Relaxed structures: Cs3Ag2Cl3IBr

In Cs3Ag2Cl3IBr, every Ag atom was replaced by Na, Cu or Au. Each began in the structure of Cs3Ag2Cl3IBr, and the atoms and the lattice relaxed within its symmetry.

Cs3Na2Cl3IBr (I-4m2), unstable to distortion according to a learned potential, relaxed in PBEsol (VASP):
{"group": "I-4m2", "cell": {"a": 5.413, "c": 27.609}, "sites": [["Br", "2c", 0, 0.5, 0.25], ["Cl", "2b", 0, 0, 0.5], ["Cl", "4e", 0, 0, 0.1178], ["Cs", "2a", 0, 0, 0], ["Cs", "4e", 0, 0, 0.3735], ["I", "2d", 0, 0.5, 0.75], ["Na", "4e", 0, 0, 0.2113]]}

Cs3Na2Cl3IBr (I-4m2), unstable to distortion according to a learned potential, relaxed in r2SCAN (VASP):
{"group": "I-4m2", "cell": {"a": 5.466, "c": 27.769}, "sites": [["Br", "2c", 0, 0.5, 0.25], ["Cl", "2b", 0, 0, 0.5], ["Cl", "4e", 0, 0, 0.1196], ["Cs", "2a", 0, 0, 0], ["Cs", "4e", 0, 0, 0.3719], ["I", "2d", 0, 0.5, 0.75], ["Na", "4e", 0, 0, 0.2126]]}

Cs3Cu2Cl3IBr (I-4m2), unstable to distortion according to a learned potential, relaxed in PBEsol (VASP):
{"group": "I-4m2", "cell": {"a": 5.031, "c": 26.103}, "sites": [["Br", "2c", 0, 0.5, 0.25], ["Cl", "2b", 0, 0, 0.5], ["Cl", "4e", 0, 0, 0.1273], ["Cs", "2a", 0, 0, 0], ["Cs", "4e", 0, 0, 0.3629], ["Cu", "4e", 0, 0, 0.2134], ["I", "2d", 0, 0.5, 0.75]]}

Cs3Cu2Cl3IBr (I-4m2), unstable to distortion according to a learned potential, relaxed in r2SCAN (VASP):
{"group": "I-4m2", "cell": {"a": 5.122, "c": 26.433}, "sites": [["Br", "2c", 0, 0.5, 0.25], ["Cl", "2b", 0, 0, 0.5], ["Cl", "4e", 0, 0, 0.1281], ["Cs", "2a", 0, 0, 0], ["Cs", "4e", 0, 0, 0.3635], ["Cu", "4e", 0, 0, 0.2143], ["I", "2d", 0, 0.5, 0.75]]}

Cs3Au2Cl3IBr (I-4m2), unstable to distortion according to a learned potential, relaxed in PBEsol (VASP):
{"group": "I-4m2", "cell": {"a": 5.168, "c": 27.43}, "sites": [["Au", "4e", 0, 0, 0.208], ["Br", "2c", 0, 0.5, 0.25], ["Cl", "2b", 0, 0, 0.5], ["Cl", "4e", 0, 0, 0.1187], ["Cs", "2a", 0, 0, 0], ["Cs", "4e", 0, 0, 0.3641], ["I", "2d", 0, 0.5, 0.75]]}

Cs3Au2Cl3IBr (I-4m2), unstable to distortion according to a learned potential, relaxed in r2SCAN (VASP):
{"group": "I-4m2", "cell": {"a": 5.266, "c": 27.779}, "sites": [["Au", "4e", 0, 0, 0.2087], ["Br", "2c", 0, 0.5, 0.25], ["Cl", "2b", 0, 0, 0.5], ["Cl", "4e", 0, 0, 0.1192], ["Cs", "2a", 0, 0, 0], ["Cs", "4e", 0, 0, 0.3644], ["I", "2d", 0, 0.5, 0.75]]}

Cs3Na2Cl3IBr (I-4m2), held on the lattice of Cs3Ag2Cl3IBr, relaxed in HSE06 (VASP):
{"group": "I-4m2", "cell": {"a": 5.365, "c": 27.737}, "sites": [["Br", "2c", 0, 0.5, 0.25], ["Cl", "2b", 0, 0, 0.5], ["Cl", "4e", 0, 0, 0.118], ["Cs", "2a", 0, 0, 0], ["Cs", "4e", 0, 0, 0.3732], ["I", "2d", 0, 0.5, 0.75], ["Na", "4e", 0, 0, 0.2109]]}

Cs3Na2Cl3IBr (I-4m2), held on the lattice of Cs3Ag2Cl3IBr, relaxed in PBEsol (VASP):
{"group": "I-4m2", "cell": {"a": 5.234, "c": 27.201}, "sites": [["Br", "2c", 0, 0.5, 0.25], ["Cl", "2b", 0, 0, 0.5], ["Cl", "4e", 0, 0, 0.117], ["Cs", "2a", 0, 0, 0], ["Cs", "4e", 0, 0, 0.3726], ["I", "2d", 0, 0.5, 0.75], ["Na", "4e", 0, 0, 0.2099]]}

Cs3Na2Cl3IBr (I-4m2), held on the lattice of Cs3Ag2Cl3IBr, relaxed in r2SCAN (VASP):
{"group": "I-4m2", "cell": {"a": 5.339, "c": 27.56}, "sites": [["Br", "2c", 0, 0.5, 0.25], ["Cl", "2b", 0, 0, 0.5], ["Cl", "4e", 0, 0, 0.1187], ["Cs", "2a", 0, 0, 0], ["Cs", "4e", 0, 0, 0.3717], ["I", "2d", 0, 0.5, 0.75], ["Na", "4e", 0, 0, 0.2113]]}
